Crystal record: In2SbAsS6Se2 (P1)

This crystal was built from InPS3Se (P1) by replacing P by As, then replacing 50% of the As by Sb in an ordered pattern.

Method
Structure relaxed by HSE06 in the program VASP. Relaxed separately: r2SCAN (VASP) and the machine-learned potential PET-OMAD-S.

Computing times, on virtual CPUs of a shared Intel Xeon server
Method | k-points | One run
HSE06 (VASP) | 3×3×2 | not given
r2SCAN (VASP) | 4×4×3 | not given
r2SCAN+D3(BJ) (GPAW) | 4×4×3 | 4.5 min on 6 CPUs
TASK (GPAW) | 4×4×3 | 3.3 min on 4 CPUs
SCAN0 (VASP) | 2×2×2 | not given
PET-OMAD-S | n/a | under 1 s on 1 CPU
One run is the wall time to compute the 12-atom cell from scratch, at fixed geometry with those k-points, plus any analysis of its bands, orbitals and charges, which differs between methods. Semilocal runs correct the energies, forces and stresses of HSE06 (VASP) for a coarse k-mesh, and a single run's time leaves them out.

Spin-orbit coupling is left out of the properties listed below, though the crystal holds Sb. The formation energy's elemental references include the S8 molecule. The HSE06 k-mesh is coarse, which can put its gap about 0.05 eV off.

Properties
Band gap (eV): HSE06 gives 2.82, r2SCAN gives 2.03
Formation energy (eV/atom): HSE06 gives −0.278, r2SCAN gives −0.326, PET-OMAD-S gives −0.188
Volume per atom (Å³): HSE06 gives 29.34, r2SCAN gives 28.55, PET-OMAD-S gives 26.99
Bulk modulus (GPa): PET-OMAD-S gives 15
Harmonic-mean hole mass (m_e): r2SCAN gives 1.00

SCAN0 typically makes a semiconductor's gap 0.7 eV too wide. The hybrid SCAN0 in the program VASP disagrees on the band gap, giving 3.70 eV.

Stability
At 0 K, PET-OMAD-S finds no imaginary vibration in a supercell of 48 atoms.

Structure
The crystal is triclinic (P1). Its primitive cell in extended XYZ format, in Å:
12
Lattice="2.9858 -2.9286 4.8391 -2.9863 3.148 4.8487 -5.9727 -6.0939 0.0278" pbc="T T T"
Sb -5.96 -2.972 2.497
As -2.972 0.196 7.253
S -1.216 -1.594 3.573
S -4.332 -4.489 8.629
S -1.524 -4.508 6.132
S -1.655 1.468 6.086
S -4.55 -4.379 3.726
S -1.721 -1.166 8.389
Se -4.423 -1.118 6.01
Se -4.563 -7.307 6.059
In 2.906 -2.963 4.844
In -2.91 -2.899 4.859